In4B4P2Sb3As3 (Fmm2)

In4B4P2Sb3As3 was modelled from In2Al2PSb3 (P-4m2; itself made from InSb by substitution) by replacing Al by B, then replacing 50% of the Sb by As in an ordered pattern.

How was it computed?
VASP relaxed the cell in r2SCAN, with PBE PAW potentials (B, P, As, In_d, Sb), a 520 eV cutoff, Gaussian smearing of 0.1 eV. A copy was also relaxed with PBEsol (GPAW) and the machine-learned potential PET-OMAD-S.

Computing times, on virtual CPUs of a shared Intel Xeon server
Method | k-points | One run
r2SCAN (VASP) | 5×5×5 | not given
r2SCAN (GPAW) | 5×5×5 | 51 min on 8 CPUs
PBEsol (GPAW) | 5×5×5 | 6.2 min on 8 CPUs
MS2 (VASP) | 5×5×5 | not given
MS-PBEl (VASP) | 5×5×5 | not given
HSEsol (VASP) | 3×3×3 | not given
HSE06 (VASP) | 6×6×6 | not given
PET-OMAD-S | n/a | under 1 s on 1 CPU
One run is the wall time to compute the 16-atom cell from scratch, at fixed geometry with those k-points, plus any analysis of its bands, orbitals and charges, which differs between methods. HSE06 (VASP) takes its exact exchange from every second k-point along each axis.

The formation energy's elemental references include orthorhombic P. The density of states is a broadened average over interpolated bands, and can be 20% or more from the value at the Fermi level itself.

What does the calculation predict?
Property | Method and value
Formation energy (eV/atom) | r2SCAN gives 0.111, PBEsol gives 0.199, PET-OMAD-S gives 0.193
Volume per atom (Å³) | r2SCAN gives 21.77, PBEsol gives 21.29, PET-OMAD-S gives 21.36
Bulk modulus (GPa) | PET-OMAD-S gives 78
Density of states within 0.4 eV of E_F (states/eV per atom) | r2SCAN gives 0.07, PBEsol gives 0.11

It has no band gap in r2SCAN.

What is known of its stability?
At 0 K, PET-OMAD-S finds no imaginary vibration in a supercell of 64 atoms. In r2SCAN it is unstable against its elements.

Where are the atoms?
Orthorhombic, Fmm2 (No. 42), with a = 7.748 Å, b = 7.782 Å, c = 23.107 Å
B 8d (0.244, 0, 0.4430), 8c (0, 0.236, 0.0534)
P 8b (1/4, 1/4, 0.2519)
In 8d (0.238, 0, 0.1838), 8c (0, 0.255, 0.3209)
As 4a (0, 0, 0.8967), 4a (0, 0, 0.3934), 4a (0, 0, 0.1032)
Sb 8b (1/4, 1/4, 0.4979), 4a (0, 0, 0.6049)